Relaxed structures: Hf2Cu2GeSiAs2

In Hf2Cu2GeSiAs2, every Ge atom was replaced by Al, Ga, Sn or Pb. Each began in the structure of Hf2Cu2GeSiAs2, and the atoms and the lattice relaxed within its symmetry.

Hf2Cu2GeSiAs2 (P-4m2), relaxed in PBEsol (our DFT code):
{"group": "P-4m2", "cell": {"a": 3.644, "c": 9.467}, "sites": [["As", "2g", 0, 0.5, 0.8201], ["Cu", "1a", 0, 0, 0], ["Cu", "1b", 0.5, 0.5, 0], ["Ge", "1c", 0.5, 0.5, 0.5], ["Hf", "2g", 0, 0.5, 0.2755], ["Si", "1d", 0, 0, 0.5]]}

Hf2Cu2GeSiAs2 (P-4m2), relaxed in AM05 (VASP):
{"group": "P-4m2", "cell": {"a": 3.643, "c": 9.432}, "sites": [["As", "2g", 0, 0.5, 0.8193], ["Cu", "1a", 0, 0, 0], ["Cu", "1b", 0.5, 0.5, 0], ["Ge", "1c", 0.5, 0.5, 0.5], ["Hf", "2g", 0, 0.5, 0.2749], ["Si", "1d", 0, 0, 0.5]]}

Hf2Cu2GeSiAs2 (P-4m2), relaxed in mBEEF (VASP):
{"group": "P-4m2", "cell": {"a": 3.641, "c": 9.447}, "sites": [["As", "2g", 0, 0.5, 0.8201], ["Cu", "1a", 0, 0, 0], ["Cu", "1b", 0.5, 0.5, 0], ["Ge", "1c", 0.5, 0.5, 0.5], ["Hf", "2g", 0, 0.5, 0.2769], ["Si", "1d", 0, 0, 0.5]]}

Hf2Cu2GeSiAs2 (P-4m2), relaxed in r2SCAN+SOC (our DFT code):
{"group": "P-4m2", "cell": {"a": 3.652, "c": 9.651}, "sites": [["As", "2g", 0, 0.5, 0.8217], ["Cu", "1a", 0, 0, 0], ["Cu", "1b", 0.5, 0.5, 0], ["Ge", "1c", 0.5, 0.5, 0.5], ["Hf", "2g", 0, 0.5, 0.2787], ["Si", "1d", 0, 0, 0.5]]}

Hf2Cu2GeSiAs2 (P-4m2), relaxed in HISS (our DFT code):
{"group": "P-4m2", "cell": {"a": 3.645, "c": 9.663}, "sites": [["As", "2g", 0, 0.5, 0.8203], ["Cu", "1a", 0, 0, 0], ["Cu", "1b", 0.5, 0.5, 0], ["Ge", "1c", 0.5, 0.5, 0.5], ["Hf", "2g", 0, 0.5, 0.2793], ["Si", "1d", 0, 0, 0.5]]}

Hf2Cu2GeSiAs2 (P-4m2), relaxed in HSE06 (our DFT code):
{"group": "P-4m2", "cell": {"a": 3.66, "c": 9.665}, "sites": [["As", "2g", 0, 0.5, 0.82], ["Cu", "1a", 0, 0, 0], ["Cu", "1b", 0.5, 0.5, 0], ["Ge", "1c", 0.5, 0.5, 0.5], ["Hf", "2g", 0, 0.5, 0.2788], ["Si", "1d", 0, 0, 0.5]]}

Hf2Cu2AlSiAs2 (P-4m2), relaxed in PBEsol (our DFT code):
{"group": "P-4m2", "cell": {"a": 3.671, "c": 9.323}, "sites": [["Al", "1c", 0.5, 0.5, 0.5], ["As", "2g", 0, 0.5, 0.8161], ["Cu", "1a", 0, 0, 0], ["Cu", "1b", 0.5, 0.5, 0], ["Hf", "2g", 0, 0.5, 0.2672], ["Si", "1d", 0, 0, 0.5]]}

Hf2Cu2AlSiAs2 (P-4m2), relaxed in mBEEF (VASP):
{"group": "P-4m2", "cell": {"a": 3.664, "c": 9.312}, "sites": [["Al", "1c", 0.5, 0.5, 0.5], ["As", "2g", 0, 0.5, 0.8158], ["Cu", "1a", 0, 0, 0], ["Cu", "1b", 0.5, 0.5, 0], ["Hf", "2g", 0, 0.5, 0.2681], ["Si", "1d", 0, 0, 0.5]]}

Hf2Cu2AlSiAs2 (P-4m2), relaxed in r2SCAN+SOC (our DFT code):
{"group": "P-4m2", "cell": {"a": 3.673, "c": 9.544}, "sites": [["Al", "1c", 0.5, 0.5, 0.5], ["As", "2g", 0, 0.5, 0.8188], ["Cu", "1a", 0, 0, 0], ["Cu", "1b", 0.5, 0.5, 0], ["Hf", "2g", 0, 0.5, 0.27], ["Si", "1d", 0, 0, 0.5]]}

Hf2Cu2AlSiAs2 (P-4m2), relaxed in HISS (our DFT code):
{"group": "P-4m2", "cell": {"a": 3.67, "c": 9.553}, "sites": [["Al", "1c", 0.5, 0.5, 0.5], ["As", "2g", 0, 0.5, 0.8169], ["Cu", "1a", 0, 0, 0], ["Cu", "1b", 0.5, 0.5, 0], ["Hf", "2g", 0, 0.5, 0.2703], ["Si", "1d", 0, 0, 0.5]]}

Hf2Cu2AlSiAs2 (P-4m2), relaxed in HSE06 (our DFT code):
{"group": "P-4m2", "cell": {"a": 3.685, "c": 9.541}, "sites": [["Al", "1c", 0.5, 0.5, 0.5], ["As", "2g", 0, 0.5, 0.8159], ["Cu", "1a", 0, 0, 0], ["Cu", "1b", 0.5, 0.5, 0], ["Hf", "2g", 0, 0.5, 0.2701], ["Si", "1d", 0, 0, 0.5]]}

Hf2Cu2GaSiAs2 (P-4m2), relaxed in PBEsol (our DFT code):
{"group": "P-4m2", "cell": {"a": 3.652, "c": 9.381}, "sites": [["As", "2g", 0, 0.5, 0.8172], ["Cu", "1a", 0, 0, 0], ["Cu", "1b", 0.5, 0.5, 0], ["Ga", "1c", 0.5, 0.5, 0.5], ["Hf", "2g", 0, 0.5, 0.2697], ["Si", "1d", 0, 0, 0.5]]}

Hf2Cu2GaSiAs2 (P-4m2), relaxed in mBEEF (VASP):
{"group": "P-4m2", "cell": {"a": 3.652, "c": 9.346}, "sites": [["As", "2g", 0, 0.5, 0.817], ["Cu", "1a", 0, 0, 0], ["Cu", "1b", 0.5, 0.5, 0], ["Ga", "1c", 0.5, 0.5, 0.5], ["Hf", "2g", 0, 0.5, 0.2703], ["Si", "1d", 0, 0, 0.5]]}

Hf2Cu2GaSiAs2 (P-4m2), relaxed in r2SCAN+SOC (our DFT code):
{"group": "P-4m2", "cell": {"a": 3.654, "c": 9.606}, "sites": [["As", "2g", 0, 0.5, 0.8198], ["Cu", "1a", 0, 0, 0], ["Cu", "1b", 0.5, 0.5, 0], ["Ga", "1c", 0.5, 0.5, 0.5], ["Hf", "2g", 0, 0.5, 0.2728], ["Si", "1d", 0, 0, 0.5]]}

Hf2Cu2GaSiAs2 (P-4m2), relaxed in HISS (our DFT code):
{"group": "P-4m2", "cell": {"a": 3.65, "c": 9.631}, "sites": [["As", "2g", 0, 0.5, 0.8184], ["Cu", "1a", 0, 0, 0], ["Cu", "1b", 0.5, 0.5, 0], ["Ga", "1c", 0.5, 0.5, 0.5], ["Hf", "2g", 0, 0.5, 0.2731], ["Si", "1d", 0, 0, 0.5]]}

Hf2Cu2GaSiAs2 (P-4m2), relaxed in HSE06 (our DFT code):
{"group": "P-4m2", "cell": {"a": 3.666, "c": 9.622}, "sites": [["As", "2g", 0, 0.5, 0.8176], ["Cu", "1a", 0, 0, 0], ["Cu", "1b", 0.5, 0.5, 0], ["Ga", "1c", 0.5, 0.5, 0.5], ["Hf", "2g", 0, 0.5, 0.2725], ["Si", "1d", 0, 0, 0.5]]}

Hf2Cu2SnSiAs2 (P-4m2), relaxed in PBEsol (our DFT code):
{"group": "P-4m2", "cell": {"a": 3.738, "c": 9.472}, "sites": [["As", "2g", 0, 0.5, 0.8242], ["Cu", "1a", 0, 0, 0], ["Cu", "1b", 0.5, 0.5, 0], ["Hf", "2g", 0, 0.5, 0.2647], ["Si", "1d", 0, 0, 0.5], ["Sn", "1c", 0.5, 0.5, 0.5]]}

Hf2Cu2SnSiAs2 (P-4m2), relaxed in mBEEF (VASP):
{"group": "P-4m2", "cell": {"a": 3.728, "c": 9.461}, "sites": [["As", "2g", 0, 0.5, 0.824], ["Cu", "1a", 0, 0, 0], ["Cu", "1b", 0.5, 0.5, 0], ["Hf", "2g", 0, 0.5, 0.2665], ["Si", "1d", 0, 0, 0.5], ["Sn", "1c", 0.5, 0.5, 0.5]]}

Hf2Cu2SnSiAs2 (P-4m2), relaxed in r2SCAN+SOC (our DFT code):
{"group": "P-4m2", "cell": {"a": 3.75, "c": 9.645}, "sites": [["As", "2g", 0, 0.5, 0.8259], ["Cu", "1a", 0, 0, 0], ["Cu", "1b", 0.5, 0.5, 0], ["Hf", "2g", 0, 0.5, 0.2676], ["Si", "1d", 0, 0, 0.5], ["Sn", "1c", 0.5, 0.5, 0.5]]}

Hf2Cu2SnSiAs2 (P-4m2), relaxed in HISS (our DFT code):
{"group": "P-4m2", "cell": {"a": 3.738, "c": 9.674}, "sites": [["As", "2g", 0, 0.5, 0.8241], ["Cu", "1a", 0, 0, 0], ["Cu", "1b", 0.5, 0.5, 0], ["Hf", "2g", 0, 0.5, 0.2689], ["Si", "1d", 0, 0, 0.5], ["Sn", "1c", 0.5, 0.5, 0.5]]}

Hf2Cu2SnSiAs2 (P-4m2), relaxed in HSE06 (our DFT code):
{"group": "P-4m2", "cell": {"a": 3.753, "c": 9.679}, "sites": [["As", "2g", 0, 0.5, 0.8238], ["Cu", "1a", 0, 0, 0], ["Cu", "1b", 0.5, 0.5, 0], ["Hf", "2g", 0, 0.5, 0.2684], ["Si", "1d", 0, 0, 0.5], ["Sn", "1c", 0.5, 0.5, 0.5]]}

Hf2Cu2PbSiAs2 (P-4m2), relaxed in PBEsol (our DFT code):
{"group": "P-4m2", "cell": {"a": 3.781, "c": 9.46}, "sites": [["As", "2g", 0, 0.5, 0.8257], ["Cu", "1a", 0, 0, 0], ["Cu", "1b", 0.5, 0.5, 0], ["Hf", "2g", 0, 0.5, 0.2606], ["Pb", "1c", 0.5, 0.5, 0.5], ["Si", "1d", 0, 0, 0.5]]}

Hf2Cu2PbSiAs2 (P-4m2), relaxed in AM05 (VASP):
{"group": "P-4m2", "cell": {"a": 3.787, "c": 9.402}, "sites": [["As", "2g", 0, 0.5, 0.8247], ["Cu", "1a", 0, 0, 0], ["Cu", "1b", 0.5, 0.5, 0], ["Hf", "2g", 0, 0.5, 0.2598], ["Pb", "1c", 0.5, 0.5, 0.5], ["Si", "1d", 0, 0, 0.5]]}

Hf2Cu2PbSiAs2 (P-4m2), relaxed in mBEEF (VASP):
{"group": "P-4m2", "cell": {"a": 3.763, "c": 9.471}, "sites": [["As", "2g", 0, 0.5, 0.8257], ["Cu", "1a", 0, 0, 0], ["Cu", "1b", 0.5, 0.5, 0], ["Hf", "2g", 0, 0.5, 0.2632], ["Pb", "1c", 0.5, 0.5, 0.5], ["Si", "1d", 0, 0, 0.5]]}

Hf2Cu2PbSiAs2 (P-4m2), relaxed in r2SCAN+SOC (our DFT code):
{"group": "P-4m2", "cell": {"a": 3.79, "c": 9.623}, "sites": [["As", "2g", 0, 0.5, 0.8272], ["Cu", "1a", 0, 0, 0], ["Cu", "1b", 0.5, 0.5, 0], ["Hf", "2g", 0, 0.5, 0.264], ["Pb", "1c", 0.5, 0.5, 0.5], ["Si", "1d", 0, 0, 0.5]]}

Hf2Cu2PbSiAs2 (P-4m2), relaxed in HISS (our DFT code):
{"group": "P-4m2", "cell": {"a": 3.776, "c": 9.667}, "sites": [["As", "2g", 0, 0.5, 0.8254], ["Cu", "1a", 0, 0, 0], ["Cu", "1b", 0.5, 0.5, 0], ["Hf", "2g", 0, 0.5, 0.2657], ["Pb", "1c", 0.5, 0.5, 0.5], ["Si", "1d", 0, 0, 0.5]]}

Hf2Cu2PbSiAs2 (P-4m2), relaxed in HSE06 (our DFT code):
{"group": "P-4m2", "cell": {"a": 3.792, "c": 9.671}, "sites": [["As", "2g", 0, 0.5, 0.8251], ["Cu", "1a", 0, 0, 0], ["Cu", "1b", 0.5, 0.5, 0], ["Hf", "2g", 0, 0.5, 0.265], ["Pb", "1c", 0.5, 0.5, 0.5], ["Si", "1d", 0, 0, 0.5]]}

Hf2Cu2PbSiAs2 (P-4m2), held on the lattice of Hf2Cu2GeSiAs2, relaxed in r2SCAN (our DFT code):
{"group": "P-4m2", "cell": {"a": 3.654, "c": 9.65}, "sites": [["As", "2g", 0, 0.5, 0.8259], ["Cu", "1a", 0, 0, 0], ["Cu", "1b", 0.5, 0.5, 0], ["Hf", "2g", 0, 0.5, 0.2645], ["Pb", "1c", 0.5, 0.5, 0.5], ["Si", "1d", 0, 0, 0.5]]}

Hf2Cu2PbSiAs2 (P-4m2), held on the lattice of Hf2Cu2GeSiAs2, relaxed in PBEsol (our DFT code):
{"group": "P-4m2", "cell": {"a": 3.644, "c": 9.467}, "sites": [["As", "2g", 0, 0.5, 0.8243], ["Cu", "1a", 0, 0, 0], ["Cu", "1b", 0.5, 0.5, 0], ["Hf", "2g", 0, 0.5, 0.2621], ["Pb", "1c", 0.5, 0.5, 0.5], ["Si", "1d", 0, 0, 0.5]]}

Hf2Cu2PbSiAs2 (P-4m2), held on the lattice of Hf2Cu2GeSiAs2, relaxed in mBEEF (VASP):
{"group": "P-4m2", "cell": {"a": 3.641, "c": 9.449}, "sites": [["As", "2g", 0, 0.5, 0.8245], ["Cu", "1a", 0, 0, 0], ["Cu", "1b", 0.5, 0.5, 0], ["Hf", "2g", 0, 0.5, 0.2636], ["Pb", "1c", 0.5, 0.5, 0.5], ["Si", "1d", 0, 0, 0.5]]}

Hf2Cu2PbSiAs2 (P-4m2), held on the lattice of Hf2Cu2GeSiAs2, relaxed in r2SCAN+SOC (our DFT code):
{"group": "P-4m2", "cell": {"a": 3.652, "c": 9.651}, "sites": [["As", "2g", 0, 0.5, 0.8257], ["Cu", "1a", 0, 0, 0], ["Cu", "1b", 0.5, 0.5, 0], ["Hf", "2g", 0, 0.5, 0.2649], ["Pb", "1c", 0.5, 0.5, 0.5], ["Si", "1d", 0, 0, 0.5]]}

Hf2Cu2PbSiAs2 (P-4m2), held on the lattice of Hf2Cu2GeSiAs2, relaxed in HISS (our DFT code):
{"group": "P-4m2", "cell": {"a": 3.645, "c": 9.659}, "sites": [["As", "2g", 0, 0.5, 0.8246], ["Cu", "1a", 0, 0, 0], ["Cu", "1b", 0.5, 0.5, 0], ["Hf", "2g", 0, 0.5, 0.266], ["Pb", "1c", 0.5, 0.5, 0.5], ["Si", "1d", 0, 0, 0.5]]}

Hf2Cu2PbSiAs2 (P-4m2), held on the lattice of Hf2Cu2GeSiAs2, relaxed in HSE06 (our DFT code):
{"group": "P-4m2", "cell": {"a": 3.66, "c": 9.668}, "sites": [["As", "2g", 0, 0.5, 0.8243], ["Cu", "1a", 0, 0, 0], ["Cu", "1b", 0.5, 0.5, 0], ["Hf", "2g", 0, 0.5, 0.2655], ["Pb", "1c", 0.5, 0.5, 0.5], ["Si", "1d", 0, 0, 0.5]]}
